Relaxed structures: MnFe3

Films of MnFe3 with (010) faces were cut to different thicknesses. Each has the bulk's composition, and bare surfaces. Indices refer to the conventional cell of the ordered crystal (Cmmm). On the cubic axes of the simpler crystal in which Mn and Fe aren't told apart, (010) is of the type {110}. The in-plane lattice was held at the bulk's, and all atoms relaxed.

MnFe3 (Cmmm), spin-polarized, relaxed in PBE:
{"group": "Cmmm", "cell": {"a": 2.806, "b": 3.99, "c": 8.044}, "sites": [["Fe", "2b", 0, 0.5, 0], ["Fe", "4k", 0, 0, 0.2519], ["Mn", "2c", 0, 0.5, 0.5]]}

The (010) surface of MnFe3 (Cmmm), 4.0 Å film, spin-polarized, relaxed in PBE (doubtful):
8
Lattice="8.0434 0 0 0 2.8063 0 0 0 14.9966" pbc="T T F"
Fe 0 0 6.512
Fe 2.004 1.403 6.484
Fe 6.04 1.403 6.484
Mn 4.022 0 6.652
Mn 4.022 1.403 8.345
Fe 2.004 0 8.512
Fe 6.04 0 8.512
Fe 0 1.403 8.485

The (010) surface of MnFe3 (Cmmm), 6.0 Å film, spin-polarized, relaxed in PBE (doubtful):
12
Lattice="8.0434 0 0 0 2.8063 0 0 0 16.9933" pbc="T T F"
Fe 0 0 6.474
Mn 4.022 0 6.493
Fe 1.983 1.403 6.5
Fe 6.06 1.403 6.5
Fe 1.993 0 8.497
Fe 6.051 0 8.497
Fe 0 1.403 8.497
Mn 4.022 1.403 8.497
Fe 0 0 10.519
Mn 4.022 0 10.5
Fe 1.983 1.403 10.494
Fe 6.06 1.403 10.494
